In2GaAl3P6 (P-4m2)

In2GaAl3P6 was derived from In2GaAl3Sb6 (P-4m2; itself made from InAlSb2 by substitution) by replacing Sb by P.

The geometry is from PBEsol (our DFT code, 420 eV cutoff) under symmetry constraints. Single-point runs followed with the hybrid PBE0 (our DFT code). Values from the machine-learned potential PET-OMat-S+D3(BJ) follow a separate relaxation.

Computing times, on virtual CPUs of a shared Intel Xeon (Granite Rapids) server
Method | k-points | One run
PBEsol (our DFT code) | 7×7×2 | 73 s on 1 CPU
r2SCAN (VASP) | 7×7×2 | not given
PBE0 (our DFT code) | 4×4×1 | 2.2 min on 1 CPU
PET-OMat-S+D3(BJ) | n/a | under 1 s on 1 CPU
One run is the wall time to compute the 12-atom cell from scratch, at fixed geometry with those k-points, plus any analysis of its bands, orbitals and charges, which differs between methods.

The formation energy's elemental references include orthorhombic P. The hardness isn't simulated, but is estimated as 0.151 times the shear modulus, by Teter's empirical rule. In tests on known covalent crystals, that was typically within 20% of the measured hardness, and at times 50% off. It leaves out the hardening of real samples by alloying, dopants and other defects.

The crystal is tetragonal (P-4m2). Its primitive cell in fractional coordinates:
a, b, c = 3.956, 3.956, 16.804 Å; α, β, γ = 90°, 90°, 90°
Al 0 0 0.6583
Al 0 0 0
Al 0 0 0.3417
Ga 0.5 0.5 0.5
In 0.5 0.5 0.8291
In 0.5 0.5 0.1709
P 0 0.5 0.7363
P 0.5 0 0.9219
P 0 0.5 0.0781
P 0.5 0 0.2637
P 0 0.5 0.4207
P 0.5 0 0.5793

At 0 K, PBEsol finds no imaginary vibration at the zone centre.

Property | Method and value
Band gap (eV) | PBEsol gives 1.47, PBE0 gives 2.92
Formation energy (eV/atom) | PBEsol gives −0.414, PET-OMat-S+D3(BJ) gives −0.409
Volume per atom (Å³) | PBEsol gives 21.92, PET-OMat-S+D3(BJ) gives 21.85
Bulk modulus (GPa) | PBEsol gives 80, PET-OMat-S+D3(BJ) gives 79
Vickers hardness estimate (GPa) | PBEsol gives 6.2, PET-OMat-S+D3(BJ) gives 6.1

In PBEsol the gap is indirect; the valence edge is mainly P p.